Relaxed structures: Ti2MoC2

In Ti2MoC2, every Ti atom was replaced by Al or Zr. Each began in the structure of Ti2MoC2, and the atoms and the lattice relaxed within its symmetry.

Ti2MoC2 (P-6m2), unstable to distortion according to a learned potential, relaxed in r2SCAN (VASP):
{"group": "P-6m2", "cell": {"a": 3.08, "c": 14.818}, "sites": [["C", "2h", "1/3", "2/3", 0.1591], ["C", "2i", "2/3", "1/3", 0.3334], ["Mo", "2i", "2/3", "1/3", 0.086], ["Ti", "2g", 0, 0, 0.2455], ["Ti", "2h", "1/3", "2/3", 0.405]]}

Ti2MoC2 (P-6m2), unstable to distortion according to a learned potential, relaxed in PBEsol (GPAW):
{"group": "P-6m2", "cell": {"a": 3.053, "c": 14.709}, "sites": [["C", "2h", "1/3", "2/3", 0.1597], ["C", "2i", "2/3", "1/3", 0.3335], ["Mo", "2i", "2/3", "1/3", 0.0863], ["Ti", "2g", 0, 0, 0.2461], ["Ti", "2h", "1/3", "2/3", 0.4058]]}

Ti2MoC2 (P-6m2), unstable to distortion according to a learned potential, relaxed in BEEF-vdW (VASP):
{"group": "P-6m2", "cell": {"a": 3.082, "c": 14.852}, "sites": [["C", "2h", "1/3", "2/3", 0.1601], ["C", "2i", "2/3", "1/3", 0.3338], ["Mo", "2i", "2/3", "1/3", 0.0865], ["Ti", "2g", 0, 0, 0.2461], ["Ti", "2h", "1/3", "2/3", 0.4055]]}

Al2MoC2 (P-6m2), unstable to distortion according to a learned potential, relaxed in PBEsol (GPAW):
{"group": "P-6m2", "cell": {"a": 3.083, "c": 14.168}, "sites": [["Al", "2g", 0, 0, 0.2579], ["Al", "2h", "1/3", "2/3", 0.4062], ["C", "2h", "1/3", "2/3", 0.1605], ["C", "2i", "2/3", "1/3", 0.3379], ["Mo", "2i", "2/3", "1/3", 0.0874]]}

Al2MoC2 (P-6m2), unstable to distortion according to a learned potential, relaxed in BEEF-vdW (VASP):
{"group": "P-6m2", "cell": {"a": 3.101, "c": 14.233}, "sites": [["Al", "2g", 0, 0, 0.2594], ["Al", "2h", "1/3", "2/3", 0.4067], ["C", "2h", "1/3", "2/3", 0.1622], ["C", "2i", "2/3", "1/3", 0.3389], ["Mo", "2i", "2/3", "1/3", 0.088]]}

Zr2MoC2 (P-6m2), unstable to distortion according to a learned potential, relaxed in PBEsol (GPAW):
{"group": "P-6m2", "cell": {"a": 3.238, "c": 15.502}, "sites": [["C", "2h", "1/3", "2/3", 0.1422], ["C", "2i", "2/3", "1/3", 0.3254], ["Mo", "2i", "2/3", "1/3", 0.0805], ["Zr", "2g", 0, 0, 0.2353], ["Zr", "2h", "1/3", "2/3", 0.4024]]}

Zr2MoC2 (P-6m2), unstable to distortion according to a learned potential, relaxed in BEEF-vdW (VASP):
{"group": "P-6m2", "cell": {"a": 3.274, "c": 15.675}, "sites": [["C", "2h", "1/3", "2/3", 0.142], ["C", "2i", "2/3", "1/3", 0.3253], ["Mo", "2i", "2/3", "1/3", 0.0804], ["Zr", "2g", 0, 0, 0.2353], ["Zr", "2h", "1/3", "2/3", 0.402]]}

Zr2MoC2 (P-6m2), held on the lattice of Ti2MoC2, relaxed in r2SCAN (VASP):
{"group": "P-6m2", "cell": {"a": 3.08, "c": 14.817}, "sites": [["C", "2h", "1/3", "2/3", 0.1463], ["C", "2i", "2/3", "1/3", 0.3325], ["Mo", "2i", "2/3", "1/3", 0.0795], ["Zr", "2g", 0, 0, 0.2415], ["Zr", "2h", "1/3", "2/3", 0.4142]]}

Zr2MoC2 (P-6m2), held on the lattice of Ti2MoC2, relaxed in PBEsol (GPAW):
{"group": "P-6m2", "cell": {"a": 3.053, "c": 14.709}, "sites": [["C", "2h", "1/3", "2/3", 0.147], ["C", "2i", "2/3", "1/3", 0.333], ["Mo", "2i", "2/3", "1/3", 0.0798], ["Zr", "2g", 0, 0, 0.2421], ["Zr", "2h", "1/3", "2/3", 0.4149]]}

Zr2MoC2 (P-6m2), held on the lattice of Ti2MoC2, relaxed in BEEF-vdW (VASP):
{"group": "P-6m2", "cell": {"a": 3.082, "c": 14.852}, "sites": [["C", "2h", "1/3", "2/3", 0.1467], ["C", "2i", "2/3", "1/3", 0.3322], ["Mo", "2i", "2/3", "1/3", 0.0797], ["Zr", "2g", 0, 0, 0.2415], ["Zr", "2h", "1/3", "2/3", 0.4137]]}
